Crystal record: InGaBAs3 (Imm2)

The starting structure is that of InGaAlSb3 (Imm2), with Sb replaced by As and Al replaced by B.

How was it computed?
r2SCAN: meta-GGA DFT (VASP), gave the structure
HSE06: hybrid DFT (VASP), at the r2SCAN geometry
PBEsol: plane-wave DFT (VASP), relaxed for itself

Computing times, on virtual CPUs of a shared Intel Xeon server
Method | k-points | One run
r2SCAN (VASP) | 6×6×6 | 3.2 min on 1 CPU
PBEsol (VASP) | 6×6×6 | 1.8 min on 1 CPU
revTPSS (VASP) | 6×6×6 | 4 min on 1 CPU
HSE06 (VASP) | 4×4×4 | 5.3 min on 8 CPUs
One run is the wall time to compute the 6-atom cell from scratch, at fixed geometry with those k-points, plus any analysis of its bands, orbitals and charges, which differs between methods.

The hardness isn't simulated, but is estimated as 0.151 times the shear modulus, by Teter's empirical rule. In tests on known covalent crystals, that was typically within 20% of the measured hardness, and at times 50% off. It leaves out the hardening of real samples by alloying, dopants and other defects.

Where are the atoms?
The crystal is orthorhombic (Imm2). Its primitive cell in POSCAR format:
InGaBAs3
1.0
-3.8522 0 0
0 3.8515 0
1.9261 -1.9258 -8.5792
B Ga As In
1 1 3 1
Direct
0.3378 0.3378 0.6757
0.9894 0.9894 0.9788
0.2733 0.7733 0.5466
0.5734 0.0734 0.1468
0.9032 0.4032 0.8065
0.6728 0.6728 0.3457

What does the calculation predict?
Property | Method and value
Band gap (eV) | r2SCAN gives 0.29, HSE06 gives 0.76, PBEsol gives 0.00
Formation energy (eV/atom) | r2SCAN gives −0.075, PBEsol gives 0.049
Volume per atom (Å³) | r2SCAN gives 21.21, PBEsol gives 21.01
Bulk modulus (GPa) | PBEsol gives 77
Vickers hardness estimate (GPa) | PBEsol gives 6.0
Shear modulus (GPa) | PBEsol gives 40

The r2SCAN gap is so narrow that the bands may be crossed or inverted.

What is known of its stability?
At 0 K, PBEsol finds no imaginary vibration at the zone centre.